Orthorhombic NaNiVO4 from first principles

This crystal was modelled from NaCuVO4 (Cmcm; itself made from LiCuVO4 by substitution) by replacing Cu by Ni.

The geometry is from PBEsol (GPAW, 800 eV cutoff) under symmetry constraints. Values from the machine-learned potential PET-OMat-S follow a separate relaxation.

Computing times, on virtual CPUs of a shared server
Method | k-points | One run
PBEsol (GPAW) | 7×7×5 | 8.6 min on 8 CPUs
PET-OMat-S | n/a | under 1 s on 1 CPU
One run is the wall time to compute the 14-atom cell from scratch, at fixed geometry with those k-points, plus any analysis of its bands, orbitals and charges, which differs between methods.

The spins were started parallel, and another order may lie lower.

The crystal is orthorhombic (Cmcm). Its primitive cell in extended XYZ format, in Å:
14
Lattice="2.7461 -4.3436 0 2.7461 4.3436 0 0 0 6.6344" pbc="T T T"
O 2.746 -2.437 0.358
O 2.746 -2.437 2.959
O 1.312 -0.346 1.659
O 1.312 0.346 4.976
O 4.18 -0.346 1.659
O 4.18 0.346 4.976
O 2.746 2.437 6.276
O 2.746 2.437 3.675
Na 2.746 -1.587 4.976
Na 2.746 1.587 1.659
V 2.746 -1.377 1.659
V 2.746 1.377 4.976
Ni 0 0 0
Ni 0 0 3.317

Na has 4 O at 2.19 to 2.41 Å; V has 4 O at 1.68 to 1.77 Å; Ni has 6 O at 1.94 to 2.14 Å.

Property | PBEsol | PET-OMat-S
Band gap (eV) | 0.78 | n/a
Formation energy (eV/atom) | −1.774 | n/a
Spin moment per atom (μB) | 0.29 | n/a
Volume per atom (Å³) | 11.30 | 12.14
Bulk modulus (GPa) | n/a | 91

In PBEsol the valence edge is mainly Ni d and O p; the conduction edge is mainly Ni d. In Quantum ESPRESSO, PBEsol gives a band gap of 0.69 eV. Local-orbital PBE in the program SIESTA disagrees on the band gap, giving 1.03 eV.

At 0 K, PET-OMat-S finds no imaginary vibration in a supercell of 56 atoms.